Computed properties of Ba2LuBiAu2Te6 (C2/m)

Ba2LuBiAu2Te6 was derived from BaScAuTe3 (Cmcm) by replacing 50% of the Sc by Lu in an ordered pattern, then replacing Sc by Bi.

How was it computed?
PBEsol: plane-wave DFT (our DFT code), gave the structure
HSE06: hybrid DFT (VASP), at the PBEsol geometry
PET-OMat-S: machine-learned potential, relaxed for itself

Computing times, on virtual CPUs of a shared AMD EPYC server
Method | k-points | One run
PBEsol (our DFT code) | 6×6×2 | 86 s on 1 CPU
r2SCAN (VASP) | 6×6×2 | not given
MVS (VASP) | 6×6×2 | not given
HSE06 (VASP) | 3×3×1 | not given
HISS+SOC (our DFT code) | 5×5×2 | 4.6 min on 16 CPUs
PET-OMat-S | n/a | under 1 s on 1 CPU
One run is the wall time to compute the 12-atom cell from scratch, at fixed geometry with those k-points, plus any analysis of its bands, orbitals and charges, which differs between methods. Semilocal runs correct the energies, forces and stresses of HISS+SOC (our DFT code) for a coarse k-mesh, and a single run's time leaves them out.

Spin-orbit coupling is left out of the properties listed below, though the crystal holds Bi and Te.

Where are the atoms?
The crystal is monoclinic (C2/m). Its primitive cell in extended XYZ format, in Å:
12
Lattice="6.3618 4.2022 0.1536 -7.6241 0.0519 -0.1536 0.2162 0.0642 11.3755" pbc="T T T"
Lu 0 0 0
Bi 0.108 0.032 5.688
Te -6.483 0.39 2.632
Te 5.437 3.928 8.744
Te 1.505 2.761 6.277
Te -2.551 1.557 5.098
Te -2.601 1.543 0.47
Te 1.554 2.776 10.905
Ba 3.053 3.22 2.936
Ba -4.099 1.098 8.44
Au -1.12 1.982 2.704
Au 0.074 2.336 8.672

Lu has 6 Te at 3.03 to 3.06 Å; Bi has 6 Te at 3.10 to 3.12 Å.

What is known of its stability?
At 0 K, PBEsol finds a vibration that is very soft or unstable.

What does the calculation predict?
Band gap (eV): PBEsol gives 0.59, HSE06 gives 1.29
Formation energy (eV/atom): PBEsol gives −0.934, PET-OMat-S gives −0.939
Volume per atom (Å³): PBEsol gives 30.67, PET-OMat-S gives 32.88
Harmonic-mean electron mass (m_e): PBEsol gives 0.309
Harmonic-mean hole mass (m_e): PBEsol gives 0.35
Highest TO phonon at Γ (cm⁻¹): PBEsol gives 139, PET-OMat-S gives 139

In PBEsol the gap is indirect; the valence edge is mainly Te p.